Relaxed structures: Fe

One point defect at a time was put into pure Fe: Fe vacancy; B interstitial. The perfect cell has 32 atoms. Its lattice was held, and the atoms relaxed.

A neutral B interstitial in Fe (I4/mmm), 32-atom cell, spin-polarized, relaxed in PBE (VASP):
{"group": "I4/mmm", "cell": {"a": 9.678, "c": 7.365}, "sites": [["B", "2a", 0, 0, 0], ["Fe", "4d", 0, 0.5, 0.25], ["Fe", "4e", 0, 0, 0.2663], ["Fe", "8f", 0.25, 0.25, 0.25], ["Fe", "8h", 0.1257, 0.1257, 0.5], ["Fe", "8h", 0.1384, 0.1384, 0], ["Fe", "16l", 0.1239, 0.3753, 0.5], ["Fe", "16n", 0, 0.2513, 0.2492]]}
